Computed properties of Y4Ag2ZnAl (R-3m)

The starting structure is a calculated one from the Alexandria database (agm004792345).

r2SCAN: meta-GGA DFT (our DFT code), gave the structure
HSE06: hybrid DFT (our DFT code), at the r2SCAN geometry
PBEsol: plane-wave DFT (our DFT code), relaxed for itself
PET-OMat-S: machine-learned potential, relaxed for itself

Computing times, on virtual CPUs of a shared AMD EPYC server
Method | k-points | One run
r2SCAN (our DFT code) | 8×8×8 | 1.7 min on 1 CPU
r2SCAN (GPAW) | 8×8×8 | not given
PBEsol (our DFT code) | 8×8×8 | 53 s on 1 CPU
r2SCAN+SOC (our DFT code) | 8×8×8 | 2.1 min on 2 CPUs
HSE06 (our DFT code) | 8×8×8 | 59 s on 12 CPUs
HISS (our DFT code) | 8×8×8 | 2.4 min on 12 CPUs
PET-OMat-S | n/a | under 1 s on 1 CPU
One run is the wall time to compute the 8-atom cell from scratch, at fixed geometry with those k-points, plus any analysis of its bands, orbitals and charges, which differs between methods.

HSE06 tends to make a metal's bands too wide and its moments too large, so a GGA is often nearer to measurement. The density of states is a broadened average over interpolated bands, and can be 20% or more from the value at the Fermi level itself.

The crystal is trigonal (R-3m). Its primitive cell in POSCAR format:
Y4Ag2ZnAl
1.0
2.5598 4.4337 0
-2.5598 4.4337 0
0 -2.9558 8.3502
Al Zn Y Ag
1 1 4 2
Direct
0.5 0.5 0.5
0 0 0
0.1229 0.1229 0.3687
0.8771 0.8771 0.6313
0.373 0.373 0.119
0.627 0.627 0.881
0.2478 0.2478 0.7433
0.7522 0.7522 0.2567

Property | r2SCAN | HSE06 | PBEsol | PET-OMat-S
Formation energy (eV/atom) | −0.383 | n/a | −0.355 | −0.364
Volume per atom (Å³) | 23.69 | n/a | 22.88 | 23.92
Bulk modulus (GPa) | n/a | n/a | 71 | 61
Density of states at E_F (states/eV per atom) | 0.69 | 0.54 | 0.97 | n/a
Shear modulus (GPa) | n/a | n/a | 27 | 26
Debye temperature from elasticity (K) | n/a | n/a | 251 | 244
Highest phonon at Γ (cm⁻¹) | n/a | n/a | 235 | 222

It has no band gap in r2SCAN. It has none in HSE06 or HISS either.

At 0 K, PBEsol finds no imaginary vibration at the zone centre.